Relaxed structures: Ti2WNi

In Ti2WNi, every Ti atom was replaced by Zr, Hf or Ta. Each began in the structure of Ti2WNi, and the atoms and the lattice relaxed within its symmetry.

Ti2WNi (P4/mmm), relaxed in LDA (VASP):
{"group": "P4/mmm", "cell": {"a": 3.072, "c": 5.927}, "sites": [["Ni", "1d", 0.5, 0.5, 0.5], ["Ti", "2g", 0, 0, 0.2552], ["W", "1c", 0.5, 0.5, 0]]}

Ti2WNi (P4/mmm), relaxed in MS0 (VASP):
{"group": "P4/mmm", "cell": {"a": 3.111, "c": 6.027}, "sites": [["Ni", "1d", 0.5, 0.5, 0.5], ["Ti", "2g", 0, 0, 0.2552], ["W", "1c", 0.5, 0.5, 0]]}

Ti2WNi (P4/mmm), relaxed in HSEsol (our DFT code):
{"group": "P4/mmm", "cell": {"a": 3.086, "c": 6.009}, "sites": [["Ni", "1d", 0.5, 0.5, 0.5], ["Ti", "2g", 0, 0, 0.2541], ["W", "1c", 0.5, 0.5, 0]]}

Zr2WNi (P4/mmm), relaxed in PBEsol (our DFT code):
{"group": "P4/mmm", "cell": {"a": 3.274, "c": 6.391}, "sites": [["Ni", "1d", 0.5, 0.5, 0.5], ["W", "1c", 0.5, 0.5, 0], ["Zr", "2g", 0, 0, 0.2539]]}

Zr2WNi (P4/mmm), relaxed in MS0 (VASP):
{"group": "P4/mmm", "cell": {"a": 3.289, "c": 6.428}, "sites": [["Ni", "1d", 0.5, 0.5, 0.5], ["W", "1c", 0.5, 0.5, 0], ["Zr", "2g", 0, 0, 0.2533]]}

Zr2WNi (P4/mmm), relaxed in HSEsol (our DFT code):
{"group": "P4/mmm", "cell": {"a": 3.277, "c": 6.378}, "sites": [["Ni", "1d", 0.5, 0.5, 0.5], ["W", "1c", 0.5, 0.5, 0], ["Zr", "2g", 0, 0, 0.2523]]}

Zr2WNi (P4/mmm), relaxed in HSE06 (our DFT code):
{"group": "P4/mmm", "cell": {"a": 3.302, "c": 6.449}, "sites": [["Ni", "1d", 0.5, 0.5, 0.5], ["W", "1c", 0.5, 0.5, 0], ["Zr", "2g", 0, 0, 0.2513]]}

Hf2WNi (P4/mmm), relaxed in PBEsol (our DFT code):
{"group": "P4/mmm", "cell": {"a": 3.244, "c": 6.373}, "sites": [["Hf", "2g", 0, 0, 0.2546], ["Ni", "1d", 0.5, 0.5, 0.5], ["W", "1c", 0.5, 0.5, 0]]}

Hf2WNi (P4/mmm), relaxed in MS0 (VASP):
{"group": "P4/mmm", "cell": {"a": 3.243, "c": 6.346}, "sites": [["Hf", "2g", 0, 0, 0.2541], ["Ni", "1d", 0.5, 0.5, 0.5], ["W", "1c", 0.5, 0.5, 0]]}

Hf2WNi (P4/mmm), relaxed in HSEsol (our DFT code):
{"group": "P4/mmm", "cell": {"a": 3.252, "c": 6.361}, "sites": [["Hf", "2g", 0, 0, 0.2539], ["Ni", "1d", 0.5, 0.5, 0.5], ["W", "1c", 0.5, 0.5, 0]]}

Hf2WNi (P4/mmm), relaxed in HSE06 (our DFT code):
{"group": "P4/mmm", "cell": {"a": 3.279, "c": 6.428}, "sites": [["Hf", "2g", 0, 0, 0.2531], ["Ni", "1d", 0.5, 0.5, 0.5], ["W", "1c", 0.5, 0.5, 0]]}

Ta2WNi (P4/mmm), relaxed in PBEsol (our DFT code):
{"group": "P4/mmm", "cell": {"a": 3.201, "c": 6.001}, "sites": [["Ni", "1d", 0.5, 0.5, 0.5], ["Ta", "2g", 0, 0, 0.2565], ["W", "1c", 0.5, 0.5, 0]]}

Ta2WNi (P4/mmm), relaxed in LDA (VASP):
{"group": "P4/mmm", "cell": {"a": 3.186, "c": 5.944}, "sites": [["Ni", "1d", 0.5, 0.5, 0.5], ["Ta", "2g", 0, 0, 0.2572], ["W", "1c", 0.5, 0.5, 0]]}

Ta2WNi (P4/mmm), relaxed in MS0 (VASP):
{"group": "P4/mmm", "cell": {"a": 3.199, "c": 5.975}, "sites": [["Ni", "1d", 0.5, 0.5, 0.5], ["Ta", "2g", 0, 0, 0.2566], ["W", "1c", 0.5, 0.5, 0]]}

Ta2WNi (P4/mmm), relaxed in HSEsol (our DFT code):
{"group": "P4/mmm", "cell": {"a": 3.196, "c": 5.964}, "sites": [["Ni", "1d", 0.5, 0.5, 0.5], ["Ta", "2g", 0, 0, 0.2565], ["W", "1c", 0.5, 0.5, 0]]}

Ta2WNi (P4/mmm), relaxed in HSE06 (our DFT code):
{"group": "P4/mmm", "cell": {"a": 3.218, "c": 6.016}, "sites": [["Ni", "1d", 0.5, 0.5, 0.5], ["Ta", "2g", 0, 0, 0.2559], ["W", "1c", 0.5, 0.5, 0]]}

Hf2WNi (P4/mmm), held on the lattice of Ti2WNi, relaxed in r2SCAN (our DFT code):
{"group": "P4/mmm", "cell": {"a": 3.115, "c": 6.059}, "sites": [["Hf", "2g", 0, 0, 0.2592], ["Ni", "1d", 0.5, 0.5, 0.5], ["W", "1c", 0.5, 0.5, 0]]}

Hf2WNi (P4/mmm), held on the lattice of Ti2WNi, relaxed in PBEsol (our DFT code):
{"group": "P4/mmm", "cell": {"a": 3.097, "c": 5.998}, "sites": [["Hf", "2g", 0, 0, 0.2594], ["Ni", "1d", 0.5, 0.5, 0.5], ["W", "1c", 0.5, 0.5, 0]]}

Hf2WNi (P4/mmm), held on the lattice of Ti2WNi, relaxed in MS0 (VASP):
{"group": "P4/mmm", "cell": {"a": 3.11, "c": 6.026}, "sites": [["Hf", "2g", 0, 0, 0.2588], ["Ni", "1d", 0.5, 0.5, 0.5], ["W", "1c", 0.5, 0.5, 0]]}

Hf2WNi (P4/mmm), held on the lattice of Ti2WNi, relaxed in HSEsol (our DFT code):
{"group": "P4/mmm", "cell": {"a": 3.087, "c": 6.007}, "sites": [["Hf", "2g", 0, 0, 0.2588], ["Ni", "1d", 0.5, 0.5, 0.5], ["W", "1c", 0.5, 0.5, 0]]}

Hf2WNi (P4/mmm), held on the lattice of Ti2WNi, relaxed in HSE06 (our DFT code):
{"group": "P4/mmm", "cell": {"a": 3.11, "c": 6.069}, "sites": [["Hf", "2g", 0, 0, 0.2584], ["Ni", "1d", 0.5, 0.5, 0.5], ["W", "1c", 0.5, 0.5, 0]]}
